Relaxed structures from a DFT study of Se on O's site in La2O3 (P-3m1)

They can include metastable forms and reference structures, such as a clean host or a free molecule. Learned potentials proposed many of the starting structures, and made any amorphous part.

A periodic cell (La24O35Se), relaxed in r2SCAN:
60
Lattice="7.8705 0 -6.1266 -3.9353 6.8161 -6.1266 3.9353 6.8161 6.1266" pbc="T T T"
O 5.946 5.629 -8.19
O 1.905 5.672 -8.194
O 3.962 9.15 -8.195
La 3.905 4.558 -7.579
La 5.911 7.921 -7.578
La 1.997 7.973 -7.579
O 5.915 3.358 -6.102
Se -3.927 6.816 -6.128
O -0.042 6.836 -6.103
O 3.936 6.816 -6.13
O 1.971 10.22 -6.127
O 5.951 10.253 -6.111
La 4.03 2.273 -4.659
La -0.039 9.007 -4.66
La 7.826 9.167 -4.66
La 2.003 5.647 -4.624
La 5.915 5.716 -4.625
La 3.899 9.073 -4.623
La 7.883 2.383 -4.462
La -1.875 5.615 -4.453
La 5.806 12.452 -4.457
O 3.972 4.551 -3.973
O 1.965 7.916 -3.972
O 5.884 7.973 -3.973
O 0.083 4.508 -3.928
O 7.867 4.631 -3.931
O 3.87 11.307 -3.932
O 5.931 1.134 -3.84
O -1.978 7.932 -3.839
O 7.863 11.381 -3.839
O 0.017 2.253 -2.287
O 9.855 5.703 -2.288
O 1.949 12.496 -2.288
O 4.009 2.322 -2.2
O 1.997 5.657 -2.155
O 5.913 5.71 -2.158
O 0.013 9.001 -2.199
O 3.91 9.075 -2.158
O 7.796 9.123 -2.195
La 2.072 1.181 -1.669
La 9.756 8.018 -1.666
La -0.008 11.248 -1.669
La 0.05 4.469 -1.467
La 3.978 4.554 -1.505
La 7.916 4.623 -1.471
La 1.964 7.913 -1.504
La 5.879 7.976 -1.504
La 3.852 11.354 -1.472
O 1.93 3.377 -0.025
O 0.005 6.818 0
O 3.94 6.817 0.001
O 7.923 6.792 -0.021
O 5.901 10.225 -0.004
O 1.97 10.275 -0.023
La 5.882 5.658 1.45
La 1.967 5.716 1.451
La 3.973 9.075 1.452
O 3.914 4.482 2.065
O 1.931 8.007 2.067
O 5.974 7.96 2.065

A periodic cell (La24O35Se, charge +2), relaxed in r2SCAN:
60
Lattice="7.8705 0 -6.1266 -3.9353 6.8161 -6.1266 3.9353 6.8161 6.1266" pbc="T T T"
O 5.929 5.618 -8.308
O 1.899 5.691 -8.225
O 3.911 9.18 -8.237
La 3.881 4.611 -7.624
La 5.814 7.902 -7.645
La 1.962 7.989 -7.613
O 3.968 6.832 -6.197
O -0.029 6.852 -6.172
O 5.935 10.008 -6.158
O 6.036 3.407 -6.126
La 3.948 2.277 -4.672
La 2.003 5.658 -4.688
La -0.114 9.014 -4.718
La 5.998 5.713 -4.595
La 3.936 9.038 -4.627
La 7.801 9.091 -4.631
La 7.812 2.514 -4.461
La -1.896 5.533 -4.526
La 5.771 12.478 -4.487
O -2.169 7.874 -4.174
O 4.006 4.563 -4.059
O 1.931 7.955 -4.078
O 0.067 4.49 -4.02
O 3.874 11.3 -3.968
O 5.884 1.158 -3.902
O 5.889 7.922 -3.937
O 7.815 11.353 -3.92
O 8.104 4.751 -3.685
O 0.033 2.269 -2.286
O -0.081 8.898 -2.325
O 3.969 2.329 -2.225
O 2.014 5.678 -2.25
O 5.942 5.673 -2.183
O 3.894 9.057 -2.179
O 7.782 9.166 -2.17
O 1.948 12.454 -2.223
La 2.085 1.158 -1.665
La 0.07 4.514 -1.56
La 3.996 4.566 -1.596
La 1.948 7.906 -1.627
La 9.757 8.254 -1.59
La 0.116 11.067 -1.58
La 5.881 7.948 -1.488
La 3.896 11.324 -1.488
La 7.84 4.605 -1.317
O 10.372 5.999 -0.964
O 5.919 3.519 -0.079
O 1.884 10.162 -0.076
O 1.923 3.512 -0.023
O 0.021 6.736 -0.007
O 3.919 6.794 0.002
O 7.727 6.823 -0.005
Se 11.756 6.819 -0.006
O 5.884 10.212 -0.015
La 2.001 5.725 1.256
La 5.83 5.64 1.513
La 3.956 9.029 1.46
O 5.935 7.941 2.11
O 3.806 4.502 2.21
O 1.929 7.907 2.203

A periodic cell (La24O35Se, charge +4), relaxed in r2SCAN:
60
Lattice="7.8705 0 -6.1266 -3.9353 6.8161 -6.1266 3.9353 6.8161 6.1266" pbc="T T T"
O 5.888 5.704 -8.365
O 4.019 9.12 -8.364
O 1.921 5.616 -8.286
La 2.037 7.909 -7.701
La 3.89 4.58 -7.634
La 5.769 7.853 -7.416
O 6.08 3.485 -6.154
O 3.889 6.824 -6.211
O 0.275 6.895 -6.242
O 5.869 10.103 -6.163
O -2.235 7.781 -4.965
La 3.968 2.209 -4.69
La 2.028 5.717 -4.69
La -0.027 8.999 -4.75
La 7.87 2.552 -4.56
La -1.943 5.437 -4.575
La 5.989 5.678 -4.602
La 7.852 9.013 -4.572
La 3.867 9.136 -4.532
La 5.719 12.34 -4.504
O 6.018 1.041 -4.213
O 0.059 4.496 -4.086
O 3.996 4.511 -4.116
O 5.841 7.94 -4.014
O 1.95 8.014 -4.002
O 7.808 11.28 -3.934
O 8.131 4.742 -3.756
O 3.689 11.42 -3.679
O -0.247 8.759 -2.422
O 4.111 2.323 -2.307
O 2.035 5.716 -2.273
O 0.077 2.358 -2.229
O 5.952 5.666 -2.245
O 3.899 9.088 -2.123
O 7.807 9.113 -2.138
La 4 4.584 -1.668
La 0.057 4.63 -1.596
La 1.919 7.936 -1.599
La 9.821 8.288 -1.564
La 2.147 1.457 -1.505
La 5.866 7.941 -1.534
La -0.121 10.875 -1.525
La 7.856 4.585 -1.405
La 3.987 11.305 -1.323
O 10.359 6.024 -0.972
O 1.304 12.844 -1.04
O 2.061 3.605 -0.131
O 1.752 10.066 -0.124
O 5.827 10.19 -0.076
O 6.008 3.522 -0.04
O 7.618 6.69 0.036
O 0.04 6.772 -0.008
O 3.977 6.777 0.022
Se 0.002 13.591 -0.042
La 2.067 5.728 1.271
La 5.825 5.672 1.388
La 4.031 8.994 1.524
O 2 7.9 2.241
O 3.879 4.495 2.297
O 5.975 7.882 2.26

A periodic cell (La24O35Se, charge -2), relaxed in r2SCAN:
60
Lattice="7.8705 0 -6.1266 -3.9353 6.8161 -6.1266 3.9353 6.8161 6.1266" pbc="T T T"
O 1.895 5.649 -8.214
O 5.936 5.632 -8.182
O 3.865 9.051 -8.112
La 3.904 4.567 -7.592
La 1.941 7.946 -7.553
La 5.945 8.018 -7.626
O 5.824 3.411 -6.15
O 1.974 3.419 -6.122
O -0.059 6.805 -6.139
O 3.863 6.772 -6.072
O 5.954 10.287 -6.126
La 5.872 5.748 -4.654
La 7.839 9.15 -4.678
La 4.052 2.289 -4.633
La 2.001 5.663 -4.586
La -0.109 9.085 -4.579
La 3.855 9.083 -4.647
La -1.882 5.578 -4.471
La 5.815 12.47 -4.478
La 7.999 2.377 -4.383
O 7.743 4.651 -3.97
O 1.953 7.917 -3.958
O 5.866 8.004 -4.016
O 0.093 4.518 -3.889
O 3.962 4.563 -3.929
O 3.89 11.309 -3.947
O 7.862 11.365 -3.859
O 5.92 1.142 -3.826
O -1.936 7.793 -3.846
O 0.014 2.284 -2.259
O 9.816 5.856 -2.269
O 1.958 12.511 -2.287
O 3.99 2.342 -2.165
O 5.926 5.736 -2.159
O 3.918 9.087 -2.185
O 7.787 9.132 -2.228
O 2.013 5.645 -2.101
O 0.134 8.998 -2.138
La -0.12 11.274 -1.732
La 2.064 1.184 -1.637
La 9.761 8.07 -1.647
La 4.027 4.57 -1.468
La 7.987 4.565 -1.533
La 2.008 7.899 -1.462
La 5.879 7.986 -1.53
La 3.827 11.363 -1.484
La 0.038 4.5 -1.437
Se 0.005 0.011 0.007
O 1.92 3.36 0.014
O 5.913 3.423 0.003
O 0.003 6.818 0.006
O 7.937 6.848 0.026
O 4.017 6.877 -0.047
O 2.056 10.243 0.037
La 5.94 5.707 1.44
La 1.93 5.627 1.51
La 3.974 9.084 1.476
O 4.017 4.597 1.996
O 1.941 8.017 2.063
O 5.984 8.004 2.099

A periodic cell (La24O35Se, charge -1, atomic moments summing to 0.5 μB), relaxed in r2SCAN:
60
Lattice="7.8705 0 -6.1266 -3.9353 6.8161 -6.1266 3.9353 6.8161 6.1266" pbc="T T T"
O 5.943 5.629 -8.187
O 1.9 5.663 -8.202
O 3.898 9.098 -8.16
La 3.904 4.566 -7.589
La 1.965 7.963 -7.567
La 5.926 7.97 -7.614
O 1.97 3.416 -6.127
O 5.887 3.386 -6.125
O -0.05 6.829 -6.12
O 3.91 6.802 -6.109
O 5.951 10.268 -6.113
La 7.836 9.158 -4.669
La 4.05 2.284 -4.648
La 1.999 5.66 -4.605
La 5.896 5.737 -4.641
La -0.079 9.044 -4.613
La 3.882 9.08 -4.634
La -1.882 5.593 -4.471
La 5.817 12.462 -4.47
La 7.95 2.381 -4.422
O 3.968 4.56 -3.961
O 7.801 4.651 -3.953
O 1.961 7.92 -3.973
O 5.878 7.99 -3.99
O 0.087 4.514 -3.916
O 3.887 11.309 -3.937
O 5.927 1.137 -3.836
O -1.961 7.841 -3.844
O 7.861 11.372 -3.847
O 0.023 2.271 -2.279
O 9.845 5.802 -2.282
O 1.959 12.505 -2.291
O 3.998 2.332 -2.191
O 5.924 5.721 -2.153
O 0.083 8.992 -2.172
O 3.917 9.081 -2.168
O 7.797 9.13 -2.207
O 2.007 5.652 -2.135
La 2.067 1.18 -1.658
La 9.767 8.051 -1.656
La -0.066 11.263 -1.705
La 0.048 4.485 -1.456
La 4.002 4.561 -1.492
La 7.964 4.597 -1.513
La 1.988 7.905 -1.485
La 5.886 7.981 -1.52
La 3.837 11.357 -1.479
Se 0.008 0.006 -0.001
O 1.935 3.372 -0.015
O 5.91 3.412 -0.001
O 0.007 6.82 0.001
O 3.973 6.841 -0.019
O 7.936 6.814 -0.005
O 2.002 10.258 0
La 5.92 5.678 1.441
La 1.958 5.674 1.488
La 3.98 9.079 1.462
O 3.986 4.545 2.032
O 1.941 8.015 2.061
O 5.985 7.98 2.074

A periodic cell (La24O35Se, charge +1, atomic moments summing to 0.8 μB), relaxed in r2SCAN:
60
Lattice="7.8705 0 -6.1266 -3.9353 6.8161 -6.1266 3.9353 6.8161 6.1266" pbc="T T T"
O 5.946 5.605 -8.23
O 1.893 5.68 -8.206
O 3.961 9.172 -8.226
La 3.883 4.583 -7.591
La 5.866 7.893 -7.616
La 2.001 7.988 -7.597
O 3.955 6.829 -6.163
O 5.968 3.365 -6.08
O -0.04 6.836 -6.132
O 7.868 6.813 -6.126
O 5.929 10.211 -6.109
La 4.022 2.28 -4.664
La -0.061 8.994 -4.694
La 7.796 9.153 -4.653
La 2.003 5.648 -4.631
La 5.933 5.733 -4.601
La 3.887 9.07 -4.609
La 7.841 2.45 -4.477
La -1.873 5.541 -4.479
La 5.774 12.455 -4.462
O 3.985 4.563 -3.994
O -2.078 7.874 -3.961
O 1.944 7.917 -3.992
O 5.94 1.134 -3.867
O 0.083 4.489 -3.946
O 7.918 4.678 -3.872
O 5.868 7.972 -3.948
O 3.855 11.307 -3.922
O 7.838 11.394 -3.864
O 0.029 2.237 -2.268
O -0.048 8.956 -2.251
O 1.928 12.5 -2.265
O 4.01 2.326 -2.216
O 1.999 5.659 -2.179
O 9.949 5.755 -2.164
O 7.787 9.145 -2.181
O 5.923 5.713 -2.131
O 3.884 9.069 -2.136
La 2.093 1.18 -1.672
La 0.03 11.182 -1.651
La 9.742 8.086 -1.648
La 0.07 4.476 -1.475
La 3.981 4.56 -1.52
La 1.936 7.896 -1.529
La 5.865 7.984 -1.499
La 3.85 11.353 -1.467
La 7.931 4.638 -1.436
Se 0.003 0.002 -0.001
O 1.934 3.418 -0.018
O 5.892 3.401 -0.001
O 3.912 6.805 0.037
O 7.92 6.8 -0.005
O 5.899 10.229 -0.007
O 1.909 10.272 -0.038
La 5.864 5.646 1.467
La 2.001 5.739 1.485
La 3.98 9.051 1.462
O 3.908 4.46 2.098
O 1.919 8.024 2.102
O 5.975 7.953 2.068

A periodic cell (La24O35Se, charge +3, atomic moments summing to 0.8 μB), relaxed in r2SCAN:
60
Lattice="7.8705 0 -6.1266 -3.9353 6.8161 -6.1266 3.9353 6.8161 6.1266" pbc="T T T"
O 5.913 5.71 -8.358
O 1.913 5.666 -8.276
O 4.026 9.134 -8.329
La 2.025 7.955 -7.675
La 3.88 4.616 -7.62
La 5.825 7.892 -7.399
O 3.917 6.836 -6.175
O 0.177 6.882 -6.205
Se 7.868 0.008 -6.118
O 6.077 3.474 -6.102
O 5.883 10.036 -6.072
O -2.387 7.7 -5.052
La -0.032 9.032 -4.782
La 3.949 2.275 -4.69
La 2.007 5.687 -4.671
La -1.921 5.408 -4.559
La 7.81 9.065 -4.563
La 7.825 2.586 -4.53
La 5.983 5.695 -4.536
La 3.89 9.064 -4.543
La 5.741 12.394 -4.518
O 5.972 1.122 -4.047
O 0.073 4.484 -4.017
O 3.999 4.553 -4.04
O 1.911 7.987 -3.997
O 5.858 7.918 -3.915
O 3.832 11.316 -3.864
O 7.812 11.337 -3.904
O 8.107 4.775 -3.704
O -0.24 8.859 -2.422
O 4.036 2.312 -2.265
O 0.063 2.295 -2.226
O 2.013 5.718 -2.227
O 5.945 5.651 -2.155
O 3.868 9.07 -2.099
O 7.793 9.15 -2.115
O 1.89 12.505 -2.084
La 2.132 1.225 -1.606
La 0.065 4.565 -1.571
La 3.979 4.564 -1.588
La 1.882 7.938 -1.603
La 9.791 8.241 -1.565
La 0.042 11.047 -1.59
La 5.863 7.94 -1.464
La 3.913 11.353 -1.44
La 7.867 4.592 -1.337
O 10.296 5.968 -1.023
O 1.988 3.608 -0.059
O 5.915 3.429 -0.019
O 0.006 6.819 0
O 1.788 10.156 -0.041
O 5.9 10.216 0.002
O 7.676 6.733 0.054
O 3.953 6.791 0.05
La 2.041 5.744 1.269
La 5.834 5.669 1.548
La 3.993 9.014 1.492
O 3.834 4.487 2.205
O 1.958 7.922 2.235
O 5.959 7.958 2.152

A periodic cell (La24O35Se, charge +6), relaxed in r2SCAN:
60
Lattice="7.8705 0 -6.1266 -3.9353 6.8161 -6.1266 3.9353 6.8161 6.1266" pbc="T T T"
O 5.884 5.588 -8.523
O 2.022 5.59 -8.383
O 4.008 9.107 -8.398
La 2.092 7.892 -7.705
La 5.802 7.795 -7.521
La 3.948 4.601 -7.435
O 3.957 6.8 -6.201
O 5.89 9.929 -6.185
O 5.94 3.496 -6.11
O 0.155 6.698 -6.089
O 7.831 6.862 -6.077
O 2.033 10.28 -6.072
O -2.588 7.57 -5.158
O 7.795 12.128 -5.086
La 0.126 9.091 -4.783
La -1.569 5.419 -4.713
La 7.857 8.97 -4.686
La 3.927 2.29 -4.599
La 7.756 2.581 -4.592
La 2.075 5.714 -4.576
La 3.932 9.128 -4.554
La 5.431 12.543 -4.579
La 6.002 5.741 -4.511
O 5.959 1.108 -4.098
O 4.02 4.576 -3.986
O 2.016 7.993 -3.997
O 0.239 4.341 -3.922
O 5.897 7.956 -3.927
O 8.092 4.723 -3.756
O 3.622 11.419 -3.668
O -0.225 8.737 -2.497
O 7.849 9.332 -2.363
O 4.147 2.333 -2.188
O 2.006 5.716 -2.136
O 6.006 5.697 -2.109
O 3.949 9.063 -2.124
O -0.003 2.188 -1.996
La 4.026 4.614 -1.584
La 1.959 7.947 -1.589
La 2.187 1.451 -1.473
La 0.035 4.542 -1.543
La 5.935 8.017 -1.523
La 9.677 8.177 -1.539
La -0.165 10.849 -1.526
La 7.904 4.535 -1.428
La 4.096 11.246 -1.366
O 10.194 5.856 -1.085
O 1.162 12.869 -1.121
O 5.975 10.209 -0.09
O 2.058 3.52 -0.049
O 1.899 10.094 0
Se 0.006 13.497 -0.003
O 3.959 6.818 0.079
O 7.685 6.862 0.107
La 2.042 5.69 1.285
La 5.774 5.691 1.383
La 3.968 8.897 1.616
O 3.889 4.496 2.275
O 1.936 7.841 2.271
O 5.961 7.881 2.325

A periodic cell (La24O35Se, charge +5, atomic moments summing to 0.8 μB), relaxed in r2SCAN:
60
Lattice="7.8705 0 -6.1266 -3.9353 6.8161 -6.1266 3.9353 6.8161 6.1266" pbc="T T T"
O 5.868 5.611 -8.532
O 2.004 5.659 -8.379
O 4.022 9.127 -8.372
La 2.086 7.955 -7.671
La 5.843 7.832 -7.51
La 3.918 4.656 -7.409
O 2.099 3.444 -6.155
O 3.974 6.824 -6.167
O 5.931 3.525 -6.076
O 7.781 6.886 -6.068
O 5.888 9.877 -6.124
O 1.973 10.171 -6.077
O 0.12 6.697 -5.99
O -2.641 7.547 -5.217
O 7.813 12.083 -5.242
La 0.103 9.063 -4.797
La -1.593 5.408 -4.705
La 7.81 9.011 -4.696
La 3.91 2.341 -4.566
La 7.767 2.606 -4.572
La 3.949 9.068 -4.561
La 5.499 12.622 -4.588
La 2.044 5.681 -4.545
La 5.991 5.745 -4.447
O 5.939 1.199 -3.989
O 1.992 7.958 -3.964
O 0.206 4.333 -3.874
O 4.016 4.603 -3.893
O 3.782 11.343 -3.88
O 5.902 7.941 -3.84
O 8.069 4.747 -3.707
O -0.188 8.825 -2.456
O 7.814 9.401 -2.365
O 4.047 2.301 -2.114
O 1.98 5.698 -2.076
O 3.921 9.081 -2.097
O -0.032 2.131 -1.984
O 5.995 5.69 -2.019
O 1.884 12.455 -1.956
La 1.947 7.934 -1.576
La 9.604 8.191 -1.562
La 0.019 10.985 -1.594
La 2.137 1.219 -1.544
La 0.02 4.488 -1.514
La 4.007 4.588 -1.498
La 5.91 8.025 -1.454
La 4.001 11.318 -1.475
La 7.918 4.542 -1.368
O 10.155 5.835 -1.172
O 1.941 3.518 0.029
Se 11.727 6.747 -0.049
O 3.95 6.821 0.11
O 7.778 6.965 0.102
O 1.937 10.081 0.093
La 2.012 5.687 1.286
La 5.784 5.686 1.572
La 3.906 8.908 1.583
O 3.854 4.488 2.197
O 5.933 7.942 2.241
O 1.884 7.846 2.267

A periodic cell (La24O35Se), relaxed in r2SCAN:
60
Lattice="7.8705 0 -6.1266 -3.9353 6.8161 -6.1266 3.9353 6.8161 6.1266" pbc="T T T"
O 1.908 5.548 -8.324
O 6.004 5.609 -8.271
Se 3.937 9.087 -7.886
La 3.963 4.575 -7.63
La 1.598 7.698 -7.61
La 6.304 7.756 -7.609
O -0.097 6.701 -6.206
O 5.968 3.348 -6.107
O 3.938 6.438 -6.001
O 6.228 10.419 -6.002
La 3.933 9.087 -4.75
La 3.903 2.212 -4.608
La 7.871 2.275 -4.645
La 2.031 5.605 -4.63
La 5.842 5.646 -4.624
La -1.903 5.682 -4.612
La 0 9.157 -4.624
La 7.901 9.18 -4.628
La 5.963 12.46 -4.622
O 1.986 7.926 -4.107
O 5.913 7.983 -4.107
O 3.903 11.353 -4.106
O 0.039 4.527 -3.958
O 5.858 1.095 -3.915
O 3.963 4.434 -3.906
O 7.86 4.605 -3.919
O -1.912 7.932 -3.916
O 7.949 11.437 -3.906
O 3.935 9.086 -2.295
O -0.001 2.274 -2.207
O 2.012 5.669 -2.211
O 5.821 5.794 -2.201
O 0.139 9.099 -2.201
O 7.859 9.131 -2.21
O 1.934 12.462 -2.21
O 3.822 2.218 -2.14
O 9.85 5.807 -2.145
La 2.07 7.907 -1.565
La 5.891 8.062 -1.565
La 3.844 11.291 -1.565
La 1.869 1.08 -1.511
La 0.096 4.488 -1.512
La 3.95 4.504 -1.503
La 7.84 4.992 -1.486
La 9.84 8.065 -1.509
La -0.043 11.367 -1.504
O 0.146 6.788 -0.08
O 7.819 6.956 -0.079
O 0.022 0.09 0.02
O 1.879 3.383 0.018
O 3.883 6.87 -0.016
O 5.883 10.148 -0.017
O 2.038 10.24 -0.017
O 5.574 3.593 0.125
La 1.935 5.737 1.513
La 5.809 5.659 1.498
La 3.935 9.088 1.481
O 3.829 4.571 2.219
O 5.869 7.926 2.173
O 1.962 7.995 2.173

A periodic cell (La24O35Se, charge +2), relaxed in r2SCAN:
60
Lattice="7.8705 0 -6.1266 -3.9353 6.8161 -6.1266 3.9353 6.8161 6.1266" pbc="T T T"
Se 3.939 7.774 -9.347
O 5.931 5.632 -8.299
O 1.874 5.671 -8.133
La 3.932 4.602 -7.643
La 1.689 7.938 -7.377
La 6.106 7.882 -7.337
O 2.139 10.141 -6.289
O 5.688 10.102 -6.3
O 5.763 3.48 -6.053
O -0.164 6.945 -6.117
O 2.03 3.356 -6.033
O 3.998 6.8 -5.992
La 7.806 2.611 -5.329
La 3.916 2.336 -4.567
La -2.02 5.683 -4.604
La 2.052 5.687 -4.634
La 3.957 9.085 -4.595
La 7.945 9.101 -4.572
La 5.885 5.675 -4.539
La -0.074 9.075 -4.478
La 5.861 12.565 -4.514
O 0.021 4.614 -4.035
O 1.932 7.986 -4.005
O 5.973 7.972 -3.979
O 7.798 11.332 -4.024
O 7.863 4.429 -3.942
O 3.95 4.553 -3.875
O 3.952 11.366 -3.935
O 5.815 1.185 -3.684
O -1.958 7.993 -3.645
O 9.839 5.64 -2.24
O 2.038 5.736 -2.233
O 7.901 9.122 -2.174
O 1.962 12.455 -2.204
O 3.84 2.317 -2.104
O -0.025 2.352 -2.067
O 5.938 5.717 -2.126
O 0.062 9.093 -2.056
O 3.982 9.079 -2.145
La 0.067 4.681 -1.672
La 1.93 1.07 -1.567
La 9.808 7.872 -1.571
La 3.966 4.578 -1.464
La 7.891 4.555 -1.499
La 2.044 7.959 -1.493
La 5.952 7.985 -1.493
La 3.888 11.321 -1.474
La -0.011 11.387 -1.487
O 0.045 6.768 -0.055
O 1.985 3.535 0.023
O 7.989 6.726 -0.044
O 3.927 6.816 0.017
O 2.017 10.271 0.078
La 2.001 5.657 1.495
La 5.924 5.673 1.506
La 3.958 9.113 1.509
O 3.983 4.514 2.151
O 1.998 7.944 2.163
O 5.899 7.917 2.157
O 3.906 6.802 5.951

A periodic cell (La24O35Se, charge +4), relaxed in r2SCAN:
60
Lattice="7.8705 0 -6.1266 -3.9353 6.8161 -6.1266 3.9353 6.8161 6.1266" pbc="T T T"
O 5.336 8.286 -9.751
Se 3.909 7.306 -9.184
O 5.812 5.869 -8.414
O 1.98 5.824 -8.287
La 3.915 4.486 -7.627
La 1.738 7.976 -7.233
La 6.013 7.953 -7.18
O 2.197 10.145 -6.299
O 7.824 6.772 -6.166
O 5.702 10.212 -6.214
O 2.123 3.442 -6.1
O 5.784 3.52 -6.112
O -0.181 6.974 -6.092
O 3.937 6.839 -5.924
La 7.843 2.587 -5.325
La -2.064 5.605 -4.765
La 5.883 12.426 -4.655
La 3.974 2.327 -4.599
La 2.053 5.676 -4.572
La 7.94 9.039 -4.551
La 5.882 5.667 -4.514
La 3.909 9.096 -4.515
La -0.195 9.025 -4.42
O 7.885 4.425 -3.957
O -0.033 4.617 -4.05
O 1.864 7.998 -3.966
O 5.93 7.973 -3.966
O 7.818 11.232 -4.022
O 3.948 4.513 -3.855
O 3.964 11.382 -3.898
O 6.394 1.42 -3.67
O 9.883 5.632 -2.269
O 3.972 2.227 -2.213
O 1.987 5.696 -2.162
O 7.914 9.05 -2.155
O 1.98 12.495 -2.216
O -0.008 2.39 -2.058
O 5.932 5.702 -2.105
O -0.073 9.026 -2.061
O 3.95 9.112 -2.079
La -0.073 4.738 -1.714
La 1.976 1.123 -1.628
La 9.849 7.86 -1.605
La 3.956 4.537 -1.462
La 7.902 4.59 -1.521
La 1.996 7.954 -1.484
La 5.919 7.96 -1.485
La 0.031 11.363 -1.544
La 3.939 11.394 -1.518
O 8.06 6.722 0
O 3.94 6.789 0.008
O 1.989 10.31 0.026
O 2.084 3.377 0.063
La 2.036 5.636 1.471
La 5.932 5.67 1.49
La 3.964 9.119 1.48
O 4.013 4.451 2.129
O 2.047 7.93 2.127
O 5.936 7.966 2.079
O 3.933 6.792 6.041

A periodic cell (La24O35Se, charge -2), relaxed in r2SCAN:
60
Lattice="7.8705 0 -6.1266 -3.9353 6.8161 -6.1266 3.9353 6.8161 6.1266" pbc="T T T"
O 1.886 5.554 -8.303
O 5.914 5.492 -8.211
Se 4.038 9.04 -7.92
La 6.4 7.675 -7.708
La 3.909 4.529 -7.611
La 1.652 7.705 -7.574
O -0.035 6.684 -6.158
O 5.848 3.289 -6.07
O 3.87 6.397 -6.002
O 6.183 10.476 -5.962
La 4.006 9.132 -4.795
La 7.816 2.299 -4.683
La 5.792 5.637 -4.66
La 7.917 9.188 -4.666
La 3.889 2.211 -4.59
La 1.97 5.67 -4.572
La 0.021 9.06 -4.562
La 5.972 12.479 -4.596
La -1.804 5.68 -4.537
O 2.12 8.009 -4.154
O -2.049 7.988 -4.107
O 5.937 7.964 -4.122
O 3.911 11.373 -4.061
O 0.088 4.378 -3.986
O 5.842 1.104 -3.879
O 3.959 4.405 -3.898
O 7.818 4.599 -3.949
O 7.948 11.436 -3.913
O 3.949 9.085 -2.296
O 7.842 9.099 -2.26
O -0.01 2.256 -2.188
O 2.158 5.623 -2.191
O 5.82 5.77 -2.235
O 9.804 5.786 -2.183
O 0.153 9.229 -2.153
O 1.935 12.478 -2.152
O 3.836 2.182 -2.096
La 2.016 7.873 -1.652
La 0.143 4.553 -1.588
La 5.883 8.034 -1.59
La 1.857 1.102 -1.455
La 3.983 4.46 -1.462
La 7.814 4.95 -1.503
La 9.826 8.05 -1.529
La 3.837 11.267 -1.531
La -0.066 11.419 -1.479
O 0.183 6.776 -0.075
O 7.797 6.933 -0.088
O 11.694 6.915 -0.062
O 5.882 10.078 -0.057
O 1.887 3.439 -0.026
O 3.931 6.809 0.022
O 2.059 10.242 0.024
O 5.68 3.588 0.108
La 5.811 5.638 1.532
La 1.931 5.694 1.484
La 3.928 9.015 1.461
O 3.843 4.561 2.219
O 5.873 7.901 2.225
O 1.95 7.963 2.154

A periodic cell (La24O35Se, charge -1, atomic moments summing to 0.5 μB), relaxed in r2SCAN:
60
Lattice="7.8705 0 -6.1266 -3.9353 6.8161 -6.1266 3.9353 6.8161 6.1266" pbc="T T T"
O 1.983 5.489 -8.302
O 6.017 5.624 -8.281
Se 3.889 9.048 -7.884
La 1.535 7.665 -7.674
La 3.999 4.561 -7.606
La 6.293 7.767 -7.616
O -0.097 6.69 -6.176
O 6.006 3.384 -6.14
O 3.978 6.428 -5.97
O 6.202 10.397 -5.99
La 3.936 9.045 -4.766
La 7.903 2.28 -4.658
La 3.887 2.171 -4.562
La 2.042 5.592 -4.638
La 5.855 5.634 -4.606
La -1.911 5.685 -4.623
La 0.015 9.171 -4.638
La 7.897 9.185 -4.61
La 5.925 12.466 -4.582
O 1.985 7.919 -4.098
O 5.923 7.974 -4.083
O 3.903 11.269 -4.118
O 5.938 1.141 -3.991
O 0.038 4.535 -3.957
O 3.977 4.434 -3.899
O 7.871 4.604 -3.896
O -1.896 7.941 -3.919
O 7.951 11.43 -3.901
O 3.938 9.087 -2.282
O 0.002 2.276 -2.195
O 2.013 5.684 -2.223
O 5.839 5.809 -2.187
O 0.136 9.098 -2.208
O 7.872 9.121 -2.186
O 1.857 12.41 -2.191
O 3.804 2.309 -2.107
O 9.832 5.808 -2.127
La 2.07 7.917 -1.569
La 3.839 11.336 -1.612
La 1.899 1.046 -1.548
La 0.106 4.489 -1.514
La 3.958 4.546 -1.482
La 7.834 4.959 -1.464
La 5.89 8.078 -1.544
La 9.859 8.061 -1.481
La -0.076 11.355 -1.484
O 0.146 6.8 -0.079
O 7.805 6.931 -0.052
O 0.041 0.074 0.004
O 1.889 3.427 0.036
O 3.863 6.886 -0.024
O 5.902 10.14 0.012
O 2.011 10.243 0.005
O 5.578 3.638 0.141
La 1.939 5.741 1.526
La 5.849 5.674 1.538
La 3.91 9.109 1.473
O 3.818 4.576 2.222
O 1.956 7.997 2.194
O 5.796 7.954 2.163
